Relaxed structures from a DFT study of interstitial Si in MgF2 (P42/mnm)

They can include metastable forms and reference structures, such as a clean host or a free molecule. Learned potentials proposed many of the starting structures, and made any amorphous part.

A periodic cell (F52Mg26Si, charge -4), relaxed in DD-RSH-CAM:
79
Lattice="9.2388 0 -3.0447 0 4.6194 -9.1341 4.6194 9.2388 0" pbc="T T T"
F 10.336 12.948 -10.792
F 8.294 5.475 -10.74
Mg 6.977 6.944 -10.681
Mg 11.82 11.634 -10.608
F 10.191 8.639 -10.396
F 8.595 11.619 -9.504
Mg 9.306 4.645 -9.257
F 6.105 5.917 -9.292
Mg 4.707 4.432 -9.244
F 7.761 7.89 -9.163
Mg 4.673 9.225 -9.168
Mg 9.067 9.62 -9.196
F 6.056 10.604 -9.157
F 3.273 7.927 -9.13
F 10.837 10.685 -9.1
F 7.656 3.415 -8.918
F 10.35 6.299 -8.943
Si 2.379 4.715 -8.375
F 8.261 5.551 -7.633
Mg 2.099 7.09 -7.575
Mg 11.445 7.06 -7.623
F 5.652 8.501 -7.611
F 10.092 8.519 -7.587
F 3.713 10.036 -7.62
F 12.987 10.156 -7.59
F 5.515 3.694 -7.537
Mg 6.641 6.734 -7.54
F 8.182 10.159 -7.494
Mg 6.764 11.602 -7.477
Mg 11.527 11.572 -7.55
F 4.666 12.292 -7.438
F 4.752 6.281 -7.255
Mg 4.359 4.687 -6.266
Mg 9.175 4.701 -6.173
F 10.571 6.128 -6.17
F 7.858 3.184 -6.058
F 12.368 7.862 -6.126
Mg 4.627 9.193 -6.094
Mg 9.129 9.222 -6.104
F 10.626 10.626 -6.069
F 7.771 7.796 -6.05
F 3.148 7.924 -6.025
F 5.999 10.598 -5.928
F 3.294 3.041 -5.819
F 6.384 5.71 -5.808
F 10.304 3.923 -4.898
Mg 6.906 2.306 -4.586
F 0.88 3.734 -4.614
F 3.648 5.557 -4.576
Mg 11.491 6.831 -4.611
F 5.505 8.269 -4.584
F 10.106 8.273 -4.641
F 12.969 10.101 -4.608
F 5.478 3.645 -4.539
F 8.508 5.545 -4.506
Mg 7.024 6.841 -4.48
F 8.309 10.045 -4.535
Mg 2.297 2.287 -4.417
F 12.369 7.825 -3.233
F 6.102 1.338 -3.133
F 10.146 2.563 -3.088
F 7.759 3.186 -3.128
Mg 9.405 4.4 -3.108
Mg 4.616 4.595 -3.106
Mg 4.599 9.195 -3.069
Mg 9.344 9.189 -3.109
F 1.406 1.34 -2.969
F 3.237 3.187 -2.995
F 6.014 5.995 -3.049
F 10.735 5.965 -3.036
F 7.876 7.824 -3.028
F 3.95 0.997 -1.775
F 8.16 5.266 -1.823
F 5.36 8.091 -1.74
F 5.519 3.691 -1.562
F 3.734 5.523 -1.576
Mg 6.994 6.954 -1.461
Mg 2.368 2.118 -1.311
Mg 4.632 9.056 -0.041

A periodic cell (F52Mg26Si, charge +1, net moment 1 μB), relaxed in HSE06:
79
Lattice="9.2388 0 -3.0447 0 4.6194 -9.1341 4.6194 9.2388 0" pbc="T T T"
F 8.037 5.343 -10.651
Mg 6.849 6.937 -10.687
F 9.878 8.149 -10.669
F 8.321 10.134 -10.685
Mg 11.516 11.451 -10.681
F 10.17 12.893 -10.732
F 3.406 7.919 -9.372
Mg 4.667 9.417 -9.271
Mg 4.721 4.495 -9.208
F 10.631 10.539 -9.174
F 12.448 12.298 -9.16
F 7.875 12.445 -9.172
Mg 9.105 4.516 -9.144
F 5.931 6.077 -9.134
F 7.786 7.831 -9.131
Mg 9.14 9.274 -9.091
F 6.076 10.678 -9.138
F 10.319 6.155 -8.817
F 5.607 3.613 -7.655
F 3.947 5.349 -7.642
F 8.184 5.386 -7.618
Si 1.339 6.514 -7.63
Mg 6.975 6.884 -7.626
Mg 11.576 6.981 -7.557
Mg 3.747 7.202 -7.636
F 5.415 8.248 -7.627
F 10.156 8.401 -7.612
F 3.714 10.047 -7.634
F 8.294 10.17 -7.596
Mg 11.553 11.461 -7.601
Mg 6.965 11.619 -7.636
F 5.47 12.912 -7.635
F 12.979 10.166 -7.549
F 3.246 3.233 -6.111
F 7.851 3.165 -6.078
Mg 4.732 4.5 -6.087
Mg 9.231 4.591 -6.134
F 10.602 6.033 -6.107
F 5.966 6.069 -6.115
F 7.822 7.845 -6.146
Mg 9.224 9.242 -6.085
F 10.595 10.641 -6.088
F 6.054 10.695 -6.144
Mg 4.687 9.395 -5.998
F 3.397 7.921 -5.901
F 3.704 5.523 -4.657
Mg 2.327 2.335 -4.602
Mg 6.915 2.265 -4.579
F 0.892 3.696 -4.618
F 5.582 3.715 -4.556
F 10.175 3.784 -4.608
F 8.276 5.536 -4.644
Mg 11.488 6.909 -4.586
Mg 6.925 6.968 -4.597
F 10.118 8.315 -4.572
F 5.61 8.417 -4.552
F 12.818 10.033 -4.582
F 8.301 10.143 -4.587
F 1.41 1.433 -3.092
F 5.937 1.432 -3.061
F 7.833 3.168 -3.073
F 3.253 3.251 -3.119
Mg 9.131 4.646 -3.142
Mg 4.625 4.668 -3.112
F 10.617 5.925 -3.051
F 6.018 6.064 -3.087
F 12.441 7.701 -3.054
F 7.855 7.83 -3.066
Mg 9.212 9.246 -3.069
Mg 13.717 9.161 -3.065
F 3.234 7.836 -3.02
Mg 4.647 9.24 -3.006
Mg 2.351 2.366 -1.627
F 5.596 3.824 -1.583
F 3.713 5.59 -1.619
Mg 6.942 6.954 -1.562
F 3.7 0.883 -1.507
F 5.527 8.321 -1.496
F 1.116 1.525 -0.371

A periodic cell (F52Mg26Si, charge -2), relaxed in HSE06:
79
Lattice="9.2388 0 -3.0447 0 4.6194 -9.1341 4.6194 9.2388 0" pbc="T T T"
F 8.35 10.173 -10.65
Mg 6.988 6.828 -10.639
Mg 11.51 11.546 -10.574
F 10.087 12.958 -10.63
F 7.787 5.016 -10.371
F 10.63 8.856 -10.361
F 1.808 5.753 -9.187
Mg 9.197 4.591 -9.143
Mg 4.535 4.707 -9.132
F 10.605 6.021 -9.121
F 5.892 6.134 -9.071
F 3.267 7.84 -9.124
F 7.869 7.825 -9.092
Mg 4.62 9.233 -9.131
Mg 9.244 9.289 -9.115
F 6.019 10.64 -9.146
F 7.823 12.462 -9.125
F 10.472 10.867 -9.012
F 12.586 12.239 -9.025
F 5.561 3.822 -7.628
F 8.268 5.483 -7.609
Mg 6.911 6.931 -7.604
Mg 2.211 7.036 -7.621
F 5.572 8.387 -7.582
F 10.22 8.422 -7.619
F 3.725 10.148 -7.604
F 8.253 10.116 -7.595
F 12.873 10.057 -7.605
Mg 6.888 11.563 -7.622
Mg 11.522 11.572 -7.558
F 5.461 12.931 -7.636
F 3.698 5.56 -7.537
F 10.488 6.233 -6.224
F 3.217 3.197 -6.131
F 7.876 3.21 -6.107
Mg 4.62 4.619 -6.092
Mg 9.271 4.644 -6.105
F 6.018 6.045 -6.055
F 3.341 7.743 -6.073
F 7.866 7.811 -6.1
Mg 4.606 9.244 -6.079
Mg 9.253 9.234 -6.1
F 5.989 10.665 -6.087
F 10.513 10.741 -6.109
F 10.68 4.221 -4.883
F 12.44 9.616 -4.859
Mg 11.545 6.877 -4.658
Mg 7.038 2.211 -4.561
Mg 2.324 2.305 -4.584
F 0.958 3.746 -4.593
F 5.551 3.686 -4.644
F 3.68 5.421 -4.558
F 8.377 5.533 -4.563
Mg 2.333 6.908 -4.628
Mg 6.964 6.918 -4.563
F 10.122 8.311 -4.578
F 5.593 8.358 -4.58
F 8.289 10.091 -4.602
F 3.365 7.603 -3.156
F 1.377 1.404 -3.1
F 5.983 1.403 -3.065
Si 9.275 2.27 -3.053
F 3.35 3.108 -3.125
Mg 4.703 4.537 -3.056
F 6.032 6.019 -3.058
Mg 13.597 9.107 -3.064
Mg 4.601 9.19 -3.055
Mg 9.244 9.241 -3.055
F 7.469 3.489 -3.005
Mg 9.425 4.705 -3.028
F 10.599 6.178 -3.047
F 12.446 7.631 -3.049
F 7.832 7.839 -3.036
F 3.737 0.955 -1.601
Mg 2.262 2.421 -1.558
F 3.763 5.504 -1.556
F 5.518 3.672 -1.46
Mg 6.924 6.933 -1.524
F 5.483 8.297 -1.521

A periodic cell (F52Mg26Si, charge +2), relaxed in HSE06:
79
Lattice="9.2388 0 -3.0447 0 4.6194 -9.1341 4.6194 9.2388 0" pbc="T T T"
Mg 6.853 6.965 -10.664
F 8.268 10.132 -10.664
Mg 11.495 11.438 -10.656
F 10.221 12.945 -10.69
F 8.134 5.422 -10.595
F 9.887 8.236 -10.644
F 10.3 6.161 -9.283
F 3.585 7.822 -9.34
Mg 4.699 4.454 -9.17
Mg 4.671 9.441 -9.225
Mg 9.112 4.469 -9.125
F 7.83 7.822 -9.145
Mg 9.099 9.337 -9.059
F 10.595 10.579 -9.125
F 6.014 10.766 -9.108
F 7.936 12.347 -9.143
F 12.464 12.283 -9.145
F 5.821 6.169 -8.978
F 1.057 6.17 -8.94
F 10.174 8.34 -7.656
F 5.666 3.679 -7.618
F 0.925 3.8 -7.609
F 3.76 5.202 -7.614
F 8.281 5.427 -7.621
Si 1.705 6.935 -7.591
Mg 7.104 6.939 -7.599
Mg 4.226 7.032 -7.597
F 5.577 8.407 -7.604
F 3.676 10.042 -7.604
Mg 11.564 11.477 -7.57
Mg 6.96 11.624 -7.592
F 8.262 10.124 -7.532
F 12.959 10.149 -7.52
F 5.819 6.182 -6.24
F 3.301 3.146 -6.058
F 7.896 3.161 -6.067
Mg 4.707 4.457 -6.059
Mg 9.277 4.572 -6.096
F 10.621 6.046 -6.134
F 7.885 7.811 -6.086
Mg 9.258 9.237 -6.052
F 10.611 10.651 -6.061
F 5.995 10.777 -6.096
Mg 4.688 9.427 -5.983
F 3.584 7.828 -5.852
F 8.232 5.519 -4.674
Mg 2.344 2.316 -4.551
F 0.958 3.754 -4.602
F 3.672 5.482 -4.639
Mg 11.492 6.899 -4.564
Mg 6.914 7.005 -4.566
Mg 6.936 2.284 -4.548
F 10.2 3.741 -4.505
F 5.636 3.769 -4.541
Mg 2.421 7.009 -4.478
F 10.167 8.332 -4.547
F 5.68 8.509 -4.511
F 8.297 10.11 -4.548
F 12.898 10.096 -4.512
F 3.307 3.232 -3.088
Mg 4.644 4.672 -3.079
Mg 9.069 4.704 -3.136
F 5.966 6.133 -3.077
F 5.946 1.445 -3.017
F 1.402 1.498 -2.982
F 7.85 3.184 -3.042
F 10.57 5.955 -3.038
F 12.45 7.681 -3.018
F 3.28 7.844 -2.964
F 7.898 7.796 -3.033
Mg 13.685 9.134 -3.012
Mg 9.226 9.24 -3.039
Mg 4.672 9.276 -2.972
Mg 2.436 2.39 -1.581
F 5.655 3.888 -1.556
F 3.681 5.552 -1.585
F 3.663 0.833 -1.455
Mg 6.922 6.979 -1.536
F 5.585 8.429 -1.428

A periodic cell (F52Mg26Si, charge +1, net moment 1 μB), relaxed in DD-RSH-CAM:
79
Lattice="9.2388 0 -3.0447 0 4.6194 -9.1341 4.6194 9.2388 0" pbc="T T T"
F 8.05 5.348 -10.656
Mg 6.843 6.93 -10.688
F 9.833 8.116 -10.668
F 8.322 10.13 -10.682
Mg 11.51 11.452 -10.682
F 10.155 12.893 -10.721
F 3.438 7.907 -9.372
Mg 4.673 9.413 -9.275
Mg 4.719 4.494 -9.203
F 10.627 10.539 -9.18
F 12.428 12.304 -9.16
F 7.861 12.448 -9.166
Mg 9.097 4.513 -9.144
F 5.963 6.06 -9.138
F 7.773 7.828 -9.125
Mg 9.128 9.279 -9.085
F 6.075 10.682 -9.143
F 10.336 6.166 -8.835
F 5.595 3.6 -7.65
F 4.015 5.378 -7.639
F 8.214 5.396 -7.618
Si 1.35 6.559 -7.631
Mg 6.983 6.869 -7.623
Mg 11.575 6.98 -7.561
Mg 3.741 7.203 -7.635
F 5.39 8.223 -7.625
F 10.135 8.404 -7.615
F 3.729 10.051 -7.636
F 8.295 10.171 -7.598
F 12.985 10.167 -7.558
Mg 11.551 11.461 -7.603
Mg 6.955 11.617 -7.634
F 5.453 12.913 -7.635
F 3.234 3.233 -6.115
F 7.836 3.166 -6.082
Mg 4.729 4.502 -6.088
Mg 9.231 4.592 -6.13
F 10.617 6.035 -6.108
F 5.998 6.058 -6.108
F 7.81 7.844 -6.144
Mg 9.223 9.243 -6.087
F 10.612 10.633 -6.09
F 6.056 10.698 -6.136
Mg 4.692 9.393 -5.994
F 3.43 7.909 -5.9
Mg 2.328 2.339 -4.599
Mg 6.913 2.265 -4.582
F 0.878 3.697 -4.617
F 5.561 3.706 -4.563
F 10.154 3.786 -4.605
F 3.723 5.52 -4.644
F 8.287 5.54 -4.64
Mg 11.489 6.908 -4.59
Mg 6.925 6.969 -4.593
F 10.107 8.316 -4.575
F 12.838 10.045 -4.585
F 8.314 10.143 -4.589
F 5.604 8.422 -4.546
F 1.42 1.441 -3.09
F 5.953 1.422 -3.066
F 3.241 3.249 -3.113
F 7.813 3.171 -3.076
Mg 4.629 4.664 -3.11
Mg 9.12 4.652 -3.146
F 10.613 5.932 -3.05
F 6.03 6.064 -3.084
F 12.418 7.707 -3.058
F 7.845 7.83 -3.063
Mg 9.215 9.242 -3.07
Mg 13.709 9.158 -3.07
F 3.218 7.837 -3.026
Mg 4.642 9.246 -3.012
Mg 2.349 2.365 -1.624
F 5.586 3.819 -1.586
F 3.725 5.587 -1.612
Mg 6.938 6.961 -1.56
F 3.72 0.88 -1.515
F 5.509 8.325 -1.503
F 1.127 1.538 -0.358

A periodic cell (F52Mg26Si, charge -2), relaxed in DD-RSH-CAM:
79
Lattice="9.2388 0 -3.0447 0 4.6194 -9.1341 4.6194 9.2388 0" pbc="T T T"
Mg 6.939 6.815 -10.623
F 8.361 10.166 -10.649
Mg 11.51 11.543 -10.572
F 10.08 12.941 -10.629
F 7.794 5.055 -10.332
F 10.618 8.832 -10.324
F 1.887 5.88 -9.184
Mg 9.197 4.603 -9.141
Mg 4.537 4.697 -9.128
F 10.645 6.02 -9.109
F 5.892 6.125 -9.053
F 7.825 7.834 -9.082
F 3.262 7.906 -9.119
Mg 4.624 9.257 -9.129
Mg 9.243 9.281 -9.108
F 6.027 10.654 -9.144
F 7.802 12.465 -9.13
F 10.502 10.843 -9.017
F 12.546 12.265 -9.032
F 5.528 3.798 -7.622
F 8.292 5.497 -7.598
Mg 6.908 6.934 -7.599
Mg 2.25 7.059 -7.603
F 5.552 8.385 -7.58
F 10.179 8.405 -7.608
F 8.268 10.128 -7.601
F 12.912 10.075 -7.614
F 3.741 10.16 -7.594
Mg 6.89 11.569 -7.621
Mg 11.518 11.571 -7.568
F 5.441 12.928 -7.638
F 3.732 5.557 -7.533
F 10.525 6.208 -6.216
F 3.196 3.203 -6.131
F 7.837 3.213 -6.117
Mg 4.619 4.62 -6.091
Mg 9.271 4.635 -6.11
F 6.039 6.038 -6.056
F 3.332 7.762 -6.052
F 7.844 7.816 -6.092
Mg 4.617 9.246 -6.077
Mg 9.242 9.232 -6.101
F 6.011 10.659 -6.094
F 10.524 10.722 -6.127
F 10.672 4.181 -4.928
F 12.455 9.642 -4.89
Mg 11.543 6.88 -4.658
Mg 6.999 2.193 -4.575
Mg 2.326 2.303 -4.59
F 0.933 3.733 -4.605
F 5.516 3.688 -4.649
F 3.711 5.444 -4.561
F 8.394 5.529 -4.559
Mg 2.335 6.909 -4.617
Mg 6.962 6.909 -4.564
F 5.579 8.346 -4.575
F 10.106 8.301 -4.587
F 8.309 10.093 -4.604
F 3.333 7.627 -3.151
F 5.989 1.341 -3.069
F 1.418 1.398 -3.113
Si 9.294 2.27 -3.063
F 3.35 3.117 -3.142
Mg 4.701 4.546 -3.06
F 6.051 6.013 -3.055
Mg 13.587 9.091 -3.07
Mg 4.603 9.197 -3.062
Mg 9.24 9.219 -3.057
F 7.397 3.369 -3.006
Mg 9.433 4.717 -3.023
F 10.635 6.146 -3.048
F 12.407 7.66 -3.049
F 7.825 7.824 -3.039
F 3.771 0.938 -1.603
Mg 2.31 2.437 -1.575
F 3.768 5.521 -1.559
F 5.481 3.686 -1.457
Mg 6.924 6.931 -1.525
F 5.472 8.296 -1.524

A periodic cell (F52Mg26Si, charge +4), relaxed in r2SCAN:
79
Lattice="9.2388 0 -3.0447 0 4.6194 -9.1341 4.6194 9.2388 0" pbc="T T T"
F 10.476 13.099 -10.784
F 10.189 8.428 -10.698
Mg 11.54 11.279 -10.696
Mg 6.94 7.2 -10.604
F 8.293 10.05 -10.602
F 8.006 5.382 -10.515
Mg 9.418 4.641 -9.222
F 10.623 6.135 -9.211
F 3.254 7.789 -9.153
F 12.485 12.406 -9.197
Si 2.313 4.613 -9.127
Mg 6.525 4.58 -9.07
F 1.411 6.025 -9.144
F 5.926 6.327 -9.13
F 7.966 7.821 -9.089
Mg 4.621 9.24 -9.127
Mg 9.314 9.208 -9.09
F 5.987 10.688 -9.101
F 10.596 10.684 -9.122
F 7.841 12.45 -9.111
F 1.314 3.95 -7.886
F 3.29 5.322 -7.93
F 8.079 5.384 -7.831
F 5.661 3.725 -7.619
Mg 6.97 7.102 -7.557
F 10.29 8.391 -7.562
F 5.645 8.487 -7.58
F 3.656 9.968 -7.562
F 8.38 10.041 -7.56
F 12.926 10.068 -7.58
Mg 2.358 7.177 -7.539
Mg 6.982 11.295 -7.533
Mg 11.54 11.374 -7.544
F 3.242 3.162 -6.154
F 7.876 3.186 -6.172
Mg 9.159 4.655 -6.158
F 5.928 6.093 -6.186
Mg 4.639 4.571 -6.13
F 10.524 6.081 -6.149
F 3.361 7.767 -6.04
F 7.96 7.778 -6.016
Mg 4.675 9.217 -6.02
Mg 9.323 9.205 -6.008
F 5.929 10.727 -6.046
F 10.606 10.674 -5.994
Mg 2.313 2.311 -4.56
Mg 6.941 2.485 -4.623
F 0.952 3.79 -4.614
F 5.555 3.791 -4.584
F 10.099 3.816 -4.605
F 3.636 5.457 -4.648
F 8.192 5.467 -4.604
Mg 11.512 6.758 -4.607
Mg 6.876 6.918 -4.583
Mg 2.368 6.941 -4.538
F 5.608 8.402 -4.473
F 8.293 10.07 -4.506
F 12.821 10.135 -4.545
F 10.402 8.476 -4.334
F 3.316 3.134 -3.074
Mg 4.57 4.645 -3.1
Mg 9.167 4.652 -3.075
F 10.515 6.037 -3.077
F 5.886 6.094 -3.078
Mg 11.957 9.278 -3.095
F 1.382 1.458 -2.967
F 5.997 1.453 -2.968
F 7.885 3.175 -3.044
F 12.556 7.532 -3.034
F 7.859 7.725 -2.954
Mg 4.603 9.288 -2.991
F 3.315 7.766 -2.933
Mg 9.063 9.218 -2.942
Mg 2.262 2.568 -1.592
F 5.587 3.893 -1.557
Mg 6.887 6.686 -1.575
F 3.598 5.373 -1.539
F 3.306 0.675 -1.232
F 5.948 8.541 -1.194

A periodic cell (F52Mg26Si, charge -2), relaxed in r2SCAN:
79
Lattice="9.2388 0 -3.0447 0 4.6194 -9.1341 4.6194 9.2388 0" pbc="T T T"
Mg 6.984 6.831 -10.64
F 8.347 10.174 -10.65
Mg 11.508 11.544 -10.572
F 10.086 12.955 -10.63
F 7.783 5.016 -10.375
F 10.631 8.854 -10.365
F 1.828 5.745 -9.184
Mg 9.196 4.589 -9.144
Mg 4.536 4.706 -9.133
F 10.612 6.012 -9.122
F 5.892 6.134 -9.073
F 3.27 7.844 -9.123
F 7.864 7.832 -9.093
Mg 4.622 9.237 -9.129
Mg 9.245 9.29 -9.116
F 6.021 10.638 -9.145
F 7.822 12.466 -9.124
F 10.471 10.862 -9.01
F 12.585 12.243 -9.025
F 5.557 3.819 -7.628
F 8.27 5.488 -7.613
Mg 6.911 6.932 -7.605
Mg 2.218 7.033 -7.62
F 5.571 8.386 -7.579
F 10.217 8.415 -7.623
F 8.255 10.121 -7.595
F 12.875 10.064 -7.6
F 3.724 10.15 -7.601
Mg 6.889 11.563 -7.621
Mg 11.522 11.574 -7.557
F 5.46 12.927 -7.637
F 3.703 5.567 -7.535
F 10.487 6.229 -6.227
F 3.214 3.204 -6.129
F 7.869 3.221 -6.107
Mg 4.62 4.62 -6.091
Mg 9.272 4.646 -6.107
F 6.021 6.04 -6.057
F 3.34 7.747 -6.072
F 7.865 7.814 -6.101
Mg 4.605 9.246 -6.076
Mg 9.254 9.232 -6.103
F 5.99 10.662 -6.087
F 10.513 10.738 -6.111
F 10.683 4.221 -4.881
F 12.435 9.616 -4.852
Mg 11.543 6.874 -4.659
Mg 7.031 2.214 -4.563
Mg 2.325 2.303 -4.584
F 0.954 3.739 -4.591
F 5.548 3.68 -4.645
F 3.684 5.426 -4.556
F 8.377 5.536 -4.564
Mg 2.333 6.907 -4.628
Mg 6.963 6.919 -4.564
F 10.121 8.306 -4.581
F 5.591 8.355 -4.579
F 8.292 10.092 -4.604
F 3.363 7.608 -3.156
F 1.384 1.396 -3.099
F 5.983 1.399 -3.066
Si 9.282 2.27 -3.055
F 3.352 3.109 -3.124
Mg 4.702 4.539 -3.055
F 6.034 6.016 -3.059
Mg 13.593 9.101 -3.062
Mg 4.598 9.19 -3.052
Mg 9.245 9.238 -3.057
F 7.458 3.497 -3.01
Mg 9.42 4.705 -3.028
F 10.599 6.179 -3.047
F 12.439 7.625 -3.05
F 7.831 7.842 -3.037
F 3.739 0.957 -1.604
Mg 2.269 2.419 -1.557
F 3.765 5.505 -1.556
F 5.52 3.671 -1.458
Mg 6.924 6.934 -1.523
F 5.482 8.295 -1.518

A periodic cell (F52Mg26Si, charge +2), relaxed in DD-RSH-CAM:
79
Lattice="9.2388 0 -3.0447 0 4.6194 -9.1341 4.6194 9.2388 0" pbc="T T T"
Mg 6.843 6.961 -10.656
F 8.303 10.142 -10.657
F 10.188 12.911 -10.682
F 8.107 5.4 -10.6
F 9.838 8.19 -10.638
Mg 11.488 11.417 -10.648
F 10.212 6.133 -9.342
F 3.581 7.846 -9.342
Mg 4.713 4.462 -9.168
Mg 4.693 9.438 -9.234
Mg 9.065 4.447 -9.125
F 7.809 7.831 -9.126
Mg 9.1 9.326 -9.05
F 10.606 10.544 -9.129
F 6.057 10.74 -9.114
F 12.422 12.277 -9.138
F 7.903 12.396 -9.14
F 5.863 6.151 -9.008
F 0.963 6.137 -8.873
F 5.643 3.633 -7.618
F 0.865 3.758 -7.603
F 3.861 5.245 -7.62
F 8.293 5.431 -7.617
Si 1.621 6.899 -7.59
Mg 7.083 6.912 -7.607
Mg 4.111 7.084 -7.587
F 10.174 8.323 -7.65
F 5.523 8.362 -7.6
F 3.726 10.067 -7.605
Mg 11.564 11.459 -7.562
Mg 6.963 11.631 -7.599
F 8.294 10.141 -7.536
F 12.999 10.168 -7.514
F 5.869 6.175 -6.223
F 3.272 3.193 -6.076
F 7.879 3.171 -6.062
Mg 4.724 4.473 -6.07
Mg 9.28 4.575 -6.107
F 10.664 6.043 -6.134
F 7.866 7.82 -6.108
Mg 9.257 9.233 -6.051
F 10.638 10.623 -6.054
F 6.041 10.758 -6.098
Mg 4.711 9.431 -5.969
F 3.589 7.86 -5.84
F 8.275 5.538 -4.671
Mg 2.362 2.332 -4.568
Mg 6.939 2.284 -4.551
F 0.925 3.734 -4.612
F 5.618 3.755 -4.554
F 3.716 5.52 -4.635
Mg 11.494 6.891 -4.556
Mg 6.934 7.021 -4.575
F 10.144 8.315 -4.551
F 10.196 3.737 -4.514
F 5.669 8.502 -4.493
F 8.332 10.128 -4.548
F 12.917 10.107 -4.507
Mg 2.473 7.044 -4.44
F 3.306 3.273 -3.117
Mg 4.675 4.695 -3.092
Mg 9.067 4.699 -3.137
F 6.024 6.126 -3.083
F 5.974 1.432 -3.023
F 1.462 1.502 -2.985
F 7.824 3.196 -3.043
F 10.584 5.93 -3.035
F 12.403 7.68 -3.012
F 7.876 7.826 -3.033
Mg 13.648 9.103 -3.012
Mg 9.241 9.238 -3.038
Mg 4.692 9.301 -2.959
F 3.277 7.872 -2.935
Mg 2.487 2.434 -1.618
F 5.631 3.87 -1.571
F 3.716 5.568 -1.585
F 3.704 0.871 -1.469
Mg 6.939 6.988 -1.534
F 5.557 8.41 -1.425

A periodic cell (F52Mg26Si, charge +3, atomic moments summing to 0.7 μB), relaxed in r2SCAN:
79
Lattice="9.2388 0 -3.0447 0 4.6194 -9.1341 4.6194 9.2388 0" pbc="T T T"
Mg 6.951 7.128 -10.692
F 10.13 8.479 -10.68
Mg 11.559 11.357 -10.732
F 8.265 10.183 -10.627
F 10.313 13.012 -10.622
F 8.144 5.374 -10.452
F 10.648 6.085 -9.168
Si 4.121 4.645 -9.121
Mg 6.797 4.605 -9.129
Mg 9.536 4.552 -9.121
F 1.304 6.061 -9.072
F 5.948 6.287 -9.129
F 3.24 7.766 -9.138
F 7.912 7.847 -9.133
Mg 4.606 9.242 -9.136
Mg 9.236 9.293 -9.126
F 6.004 10.681 -9.121
F 10.61 10.713 -9.125
F 12.552 12.339 -9.128
F 7.836 12.523 -9.117
F 3.538 5.396 -7.782
F 8.137 5.381 -7.806
F 0.981 3.716 -7.659
F 5.698 3.771 -7.621
Mg 2.194 7.1 -7.611
Mg 6.969 7.117 -7.566
F 5.596 8.448 -7.604
F 10.204 8.391 -7.645
F 12.944 10.041 -7.585
F 3.697 10.059 -7.591
F 8.309 10.149 -7.6
Mg 6.839 11.409 -7.516
Mg 11.587 11.354 -7.53
F 10.562 6.049 -6.16
F 5.98 6.062 -6.177
F 3.246 3.213 -6.135
F 7.845 3.174 -6.108
Mg 9.191 4.624 -6.086
F 3.281 7.769 -6.135
F 7.905 7.826 -6.061
Mg 4.638 9.196 -6.052
Mg 9.272 9.23 -6.095
Mg 4.72 4.554 -5.98
F 5.968 10.663 -5.986
F 10.596 10.659 -6.039
F 10.096 3.802 -4.553
F 3.67 5.464 -4.601
F 8.242 5.529 -4.612
Mg 6.922 6.949 -4.574
Mg 11.542 6.902 -4.612
Mg 2.348 6.956 -4.566
F 10.219 8.335 -4.609
Mg 2.357 2.275 -4.503
Mg 6.944 2.283 -4.539
F 0.974 3.722 -4.501
F 5.557 3.678 -4.495
F 5.579 8.339 -4.549
F 8.351 10.113 -4.541
F 12.92 10.104 -4.543
F 7.899 3.202 -3.062
Mg 9.156 4.71 -3.067
F 5.949 6.025 -3.122
F 10.557 6.068 -3.095
Mg 9.334 9.168 -3.134
F 1.399 1.392 -2.986
F 3.253 3.142 -2.962
Mg 4.562 4.619 -3.034
F 3.276 7.782 -3.04
F 7.885 7.829 -2.971
F 12.463 7.773 -3.014
Mg 4.647 9.201 -3.015
Mg 13.8 9.2 -3.045
F 6.002 1.416 -2.94
Mg 6.794 6.83 -1.607
Mg 2.143 2.421 -1.501
F 5.565 3.827 -1.523
F 3.654 5.492 -1.503
F 5.576 8.343 -1.473
F 3.525 0.774 -1.318

A periodic cell (F52Mg26Si, charge +1, atomic moments summing to 0.5 μB), relaxed in r2SCAN:
79
Lattice="9.2388 0 -3.0447 0 4.6194 -9.1341 4.6194 9.2388 0" pbc="T T T"
F 8.345 5.594 -10.666
Mg 6.939 6.985 -10.706
F 10.13 8.262 -10.729
Mg 11.563 11.578 -10.68
F 10.188 12.995 -10.685
F 8.397 10.182 -10.642
F 7.807 12.705 -9.521
F 5.985 10.437 -9.359
Mg 4.463 9.208 -9.257
Mg 4.701 4.75 -9.198
F 1.438 5.952 -9.156
F 6.133 6.055 -9.161
Mg 9.398 9.172 -9.198
F 10.732 10.608 -9.166
F 12.447 12.497 -9.152
Mg 9.174 4.679 -9.097
F 3.137 7.861 -9.146
F 7.814 7.943 -9.133
F 5.489 3.734 -7.652
F 0.872 3.828 -7.627
F 8.383 5.594 -7.591
F 3.966 5.83 -7.637
Mg 2.298 6.895 -7.636
Mg 6.99 6.915 -7.635
F 10.197 8.225 -7.631
F 5.611 8.454 -7.634
F 8.581 9.992 -7.641
Mg 6.723 10.086 -7.628
F 3.784 10.168 -7.63
F 12.903 10.167 -7.565
Mg 11.537 11.587 -7.616
Si 7.236 12.556 -7.626
F 7.798 3.289 -6.117
Mg 9.252 4.609 -6.083
Mg 4.71 4.739 -6.092
F 1.447 5.951 -6.106
F 10.666 5.973 -6.1
F 6.127 6.055 -6.121
F 3.125 7.862 -6.115
F 7.797 7.968 -6.146
Mg 9.398 9.177 -6.065
F 10.671 10.647 -6.101
Mg 4.449 9.209 -6.002
F 5.97 10.439 -5.902
F 3.152 3.473 -5.754
F 8.329 0.966 -4.615
Mg 6.933 2.356 -4.597
F 0.823 3.651 -4.583
F 5.541 3.731 -4.608
F 10.113 3.678 -4.567
F 8.382 5.602 -4.593
F 3.826 5.653 -4.578
Mg 2.335 6.874 -4.558
Mg 11.548 6.918 -4.582
Mg 6.951 6.968 -4.592
F 5.429 8.242 -4.575
F 8.375 10.177 -4.625
Mg 2.267 2.266 -4.499
F 10.154 8.288 -4.528
Mg 9.154 0.072 -3.111
F 6.064 1.403 -3.086
F 7.818 3.281 -3.071
Mg 4.618 4.605 -3.1
Mg 9.234 4.653 -3.072
F 6.063 5.971 -3.109
F 12.469 7.85 -3.058
F 7.81 7.897 -3.097
Mg 9.24 9.276 -3.061
F 1.41 1.327 -3.014
F 3.164 3.256 -3.044
F 10.696 5.985 -3.042
F 3.167 7.868 -3.041
Mg 4.597 9.212 -3.046
F 3.812 1.057 -1.567
F 5.446 3.643 -1.562
F 3.685 5.536 -1.609
Mg 6.903 6.895 -1.625
Mg 2.289 2.305 -1.541
F 5.443 8.273 -1.525
